Relaxed structures: NaCuC2

Biaxial strain was applied to NaCuC2 in the (110) plane. Positive strain is tensile. The atoms and the rest of the lattice relaxed, so that the only stress is the imposed one.

NaCuC2 (P4/mmm), relaxed in vdW-DF-cx (VASP):
{"group": "P4/mmm", "cell": {"a": 3.733, "c": 4.935}, "sites": [["C", "2h", 0.5, 0.5, 0.1271], ["Cu", "1d", 0.5, 0.5, 0.5], ["Na", "1a", 0, 0, 0]]}

NaCuC2 (P4/mmm), relaxed in r2SCAN+D4 (our DFT code):
{"group": "P4/mmm", "cell": {"a": 3.699, "c": 4.909}, "sites": [["C", "2h", 0.5, 0.5, 0.1267], ["Cu", "1d", 0.5, 0.5, 0.5], ["Na", "1a", 0, 0, 0]]}

NaCuC2 (P4/mmm), -2% biaxial strain in the (110) plane, relaxed in r2SCAN (our DFT code):
{"group": "Cmmm", "cell": {"a": 5.163, "b": 5.308, "c": 4.815}, "sites": [["C", "4l", 0, 0.5, 0.1283], ["Cu", "2c", 0, 0.5, 0.5], ["Na", "2a", 0, 0, 0]]}

NaCuC2 (P4/mmm), -2% biaxial strain in the (110) plane, relaxed in PBEsol (our DFT code):
{"group": "Cmmm", "cell": {"a": 5.152, "b": 5.297, "c": 4.807}, "sites": [["C", "4l", 0, 0.5, 0.1292], ["Cu", "2c", 0, 0.5, 0.5], ["Na", "2a", 0, 0, 0]]}

NaCuC2 (P4/mmm), -2% biaxial strain in the (110) plane, relaxed in vdW-DF-cx (VASP):
{"group": "Cmmm", "cell": {"a": 5.173, "b": 5.313, "c": 4.836}, "sites": [["C", "4l", 0, 0.5, 0.1287], ["Cu", "2c", 0, 0.5, 0.5], ["Na", "2a", 0, 0, 0]]}

NaCuC2 (P4/mmm), -2% biaxial strain in the (110) plane, relaxed in r2SCAN+D4 (our DFT code):
{"group": "Cmmm", "cell": {"a": 5.127, "b": 5.267, "c": 4.811}, "sites": [["C", "4l", 0, 0.5, 0.1284], ["Cu", "2c", 0, 0.5, 0.5], ["Na", "2a", 0, 0, 0]]}

NaCuC2 (P4/mmm), -1% biaxial strain in the (110) plane, relaxed in r2SCAN (our DFT code):
{"group": "Cmmm", "cell": {"a": 5.216, "b": 5.288, "c": 4.864}, "sites": [["C", "4l", 0, 0.5, 0.1275], ["Cu", "2c", 0, 0.5, 0.5], ["Na", "2a", 0, 0, 0]]}

NaCuC2 (P4/mmm), -1% biaxial strain in the (110) plane, relaxed in PBEsol (our DFT code):
{"group": "Cmmm", "cell": {"a": 5.205, "b": 5.277, "c": 4.856}, "sites": [["C", "4l", 0, 0.5, 0.1284], ["Cu", "2c", 0, 0.5, 0.5], ["Na", "2a", 0, 0, 0]]}

NaCuC2 (P4/mmm), +1% biaxial strain in the (110) plane, relaxed in r2SCAN (our DFT code):
{"group": "Cmmm", "cell": {"a": 5.25, "b": 5.321, "c": 4.962}, "sites": [["C", "4l", 0, 0.5, 0.1258], ["Cu", "2c", 0, 0.5, 0.5], ["Na", "2a", 0, 0, 0]]}

NaCuC2 (P4/mmm), +1% biaxial strain in the (110) plane, relaxed in PBEsol (our DFT code):
{"group": "Cmmm", "cell": {"a": 5.239, "b": 5.31, "c": 4.954}, "sites": [["C", "4l", 0, 0.5, 0.1267], ["Cu", "2c", 0, 0.5, 0.5], ["Na", "2a", 0, 0, 0]]}

NaCuC2 (P4/mmm), +2% biaxial strain in the (110) plane, relaxed in r2SCAN (our DFT code):
{"group": "Cmmm", "cell": {"a": 5.232, "b": 5.374, "c": 5.011}, "sites": [["C", "4l", 0, 0.5, 0.1249], ["Cu", "2c", 0, 0.5, 0.5], ["Na", "2a", 0, 0, 0]]}

NaCuC2 (P4/mmm), +2% biaxial strain in the (110) plane, relaxed in PBEsol (our DFT code):
{"group": "Cmmm", "cell": {"a": 5.221, "b": 5.363, "c": 5.003}, "sites": [["C", "4l", 0, 0.5, 0.1259], ["Cu", "2c", 0, 0.5, 0.5], ["Na", "2a", 0, 0, 0]]}

NaCuC2 (P4/mmm), +2% biaxial strain in the (110) plane, relaxed in vdW-DF-cx (VASP):
{"group": "Cmmm", "cell": {"a": 5.246, "b": 5.384, "c": 5.034}, "sites": [["C", "4l", 0, 0.5, 0.1253], ["Cu", "2c", 0, 0.5, 0.5], ["Na", "2a", 0, 0, 0]]}

NaCuC2 (P4/mmm), +2% biaxial strain in the (110) plane, relaxed in r2SCAN+D4 (our DFT code):
{"group": "Cmmm", "cell": {"a": 5.198, "b": 5.336, "c": 5.007}, "sites": [["C", "4l", 0, 0.5, 0.1249], ["Cu", "2c", 0, 0.5, 0.5], ["Na", "2a", 0, 0, 0]]}

NaCuC2 (P4/mmm), +2% biaxial strain in the (110) plane, other dimensions held, relaxed in r2SCAN (our DFT code):
{"group": "Cmmm", "cell": {"a": 5.268, "b": 5.374, "c": 5.011}, "sites": [["C", "4l", 0, 0.5, 0.1249], ["Cu", "2c", 0, 0.5, 0.5], ["Na", "2a", 0, 0, 0]]}

NaCuC2 (P4/mmm), +2% biaxial strain in the (110) plane, other dimensions held, relaxed in PBEsol (our DFT code):
{"group": "Cmmm", "cell": {"a": 5.257, "b": 5.363, "c": 5.003}, "sites": [["C", "4l", 0, 0.5, 0.1259], ["Cu", "2c", 0, 0.5, 0.5], ["Na", "2a", 0, 0, 0]]}

NaCuC2 (P4/mmm), +2% biaxial strain in the (110) plane, other dimensions held, relaxed in vdW-DF-cx (VASP):
{"group": "Cmmm", "cell": {"a": 5.279, "b": 5.384, "c": 5.034}, "sites": [["C", "4l", 0, 0.5, 0.1253], ["Cu", "2c", 0, 0.5, 0.5], ["Na", "2a", 0, 0, 0]]}

NaCuC2 (P4/mmm), +2% biaxial strain in the (110) plane, other dimensions held, relaxed in r2SCAN+D4 (our DFT code):
{"group": "Cmmm", "cell": {"a": 5.231, "b": 5.336, "c": 5.007}, "sites": [["C", "4l", 0, 0.5, 0.125], ["Cu", "2c", 0, 0.5, 0.5], ["Na", "2a", 0, 0, 0]]}
